Relaxed structures: ZrSnS2Se2

In ZrSnS2Se2, one Sn atom in 4 was replaced by Nb or In. All runs used one cell of 24 atoms, in which the atoms and the lattice relaxed.

ZrSnS2Se2 (P3m1), relaxed in PBE+D3(BJ) (GPAW):
{"group": "P3m1", "cell": {"a": 3.714, "c": 11.768}, "sites": [["S", "1a", 0, 0, 0.1236], ["S", "1a", 0, 0, 0.6306], ["Se", "1b", "1/3", "2/3", 0.3681], ["Se", "1b", "1/3", "2/3", 0.8666], ["Sn", "1c", "2/3", "1/3", 0.5058], ["Zr", "1c", "2/3", "1/3", 0.0052]]}

Nb substituting for Sn in ZrSnS2Se2 (P3m1), 1 in 4, relaxed in PBE+D3(BJ) (GPAW):
{"group": "P3m1", "cell": {"a": 7.429, "c": 11.737}, "sites": [["Nb", "1a", 0, 0, 0.4637], ["S", "1c", "2/3", "1/3", 0.3717], ["S", "1c", "2/3", "1/3", 0.875], ["S", "3d", 0.164, 0.328, 0.3727], ["S", "3d", 0.1667, 0.3333, 0.8762], ["Se", "1b", "1/3", "2/3", 0.1336], ["Se", "1b", "1/3", "2/3", 0.6355], ["Se", "3d", 0.3031, 0.1516, 0.6279], ["Se", "3d", 0.334, 0.167, 0.1334], ["Sn", "3d", 0.5042, 0.0085, 0.5041], ["Zr", "1a", 0, 0, 0.9952], ["Zr", "3d", 0.5001, 0.0002, 0.9941]]}

In substituting for Sn in ZrSnS2Se2 (P3m1), 1 in 4, relaxed in PBE+D3(BJ) (GPAW) (doubtful):
{"group": "P3m1", "cell": {"a": 7.396, "c": 11.828}, "sites": [["In", "1a", 0, 0, 0.4864], ["S", "1c", "2/3", "1/3", 0.3691], ["S", "1c", "2/3", "1/3", 0.8774], ["S", "3d", 0.1664, 0.3328, 0.8769], ["S", "3d", 0.1704, 0.3409, 0.3685], ["Se", "1b", "1/3", "2/3", 0.1331], ["Se", "1b", "1/3", "2/3", 0.6347], ["Se", "3d", 0.3334, 0.1667, 0.1343], ["Se", "3d", 0.3361, 0.168, 0.6335], ["Sn", "3d", 0.0014, 0.5007, 0.4927], ["Zr", "1a", 0, 0, 0.9957], ["Zr", "3d", 0.0001, 0.5, 0.9953]]}
